Relaxed structures: Ir3Sn4

A uniaxial stress strained Ir3Sn4 along [100]. Positive strain is tensile. The atoms and the rest of the lattice relaxed, so that the only stress is the imposed one.

Ir3Sn4 (C2/m), relaxed in PBEsol (our DFT code):
{"group": "C2/m", "cell": {"a": 12.474, "b": 4.175, "c": 5.542, "beta": 106.0}, "sites": [["Ir", "2a", 0, 0, 0], ["Ir", "4i", 0.2249, 0, 0.3265], ["Sn", "4i", 0.07, 0.5, 0.314], ["Sn", "4i", 0.1736, 0, 0.8176]]}

Ir3Sn4 (C2/m), -1.2% uniaxial strain along [100], relaxed in PBEsol (our DFT code):
{"group": "C2/m", "cell": {"a": 12.325, "b": 4.198, "c": 5.546, "beta": 105.74}, "sites": [["Ir", "2a", 0, 0, 0], ["Ir", "4i", 0.2241, 0, 0.3276], ["Sn", "4i", 0.0685, 0.5, 0.3129], ["Sn", "4i", 0.1747, 0, 0.8167]]}

Ir3Sn4 (C2/m), -2.4% uniaxial strain along [100], relaxed in PBEsol (our DFT code):
{"group": "C2/m", "cell": {"a": 12.176, "b": 4.218, "c": 5.557, "beta": 105.51}, "sites": [["Ir", "2a", 0, 0, 0], ["Ir", "4i", 0.2235, 0, 0.3286], ["Sn", "4i", 0.0671, 0.5, 0.3115], ["Sn", "4i", 0.1758, 0, 0.816]]}

Ir3Sn4 (C2/m), -3.6% uniaxial strain along [100], relaxed in PBEsol (our DFT code):
{"group": "C2/m", "cell": {"a": 12.026, "b": 4.237, "c": 5.575, "beta": 105.35}, "sites": [["Ir", "2a", 0, 0, 0], ["Ir", "4i", 0.2231, 0, 0.3297], ["Sn", "4i", 0.0658, 0.5, 0.31], ["Sn", "4i", 0.1768, 0, 0.8154]]}

Ir3Sn4 (C2/m), -3.6% uniaxial strain along [100], relaxed in r2SCAN (VASP):
{"group": "C2/m", "cell": {"a": 12.111, "b": 4.243, "c": 5.621, "beta": 105.15}, "sites": [["Ir", "2a", 0, 0, 0], ["Ir", "4i", 0.2242, 0, 0.3284], ["Sn", "4i", 0.0666, 0.5, 0.3105], ["Sn", "4i", 0.1771, 0, 0.8181]]}

Ir3Sn4 (C2/m), -3.6% uniaxial strain along [100], other dimensions held, relaxed in PBEsol (our DFT code):
{"group": "C2/m", "cell": {"a": 12.027, "b": 4.175, "c": 5.529, "beta": 105.51}, "sites": [["Ir", "2a", 0, 0, 0], ["Ir", "4i", 0.2228, 0, 0.329], ["Sn", "4i", 0.0655, 0.5, 0.3126], ["Sn", "4i", 0.1759, 0, 0.8153]]}
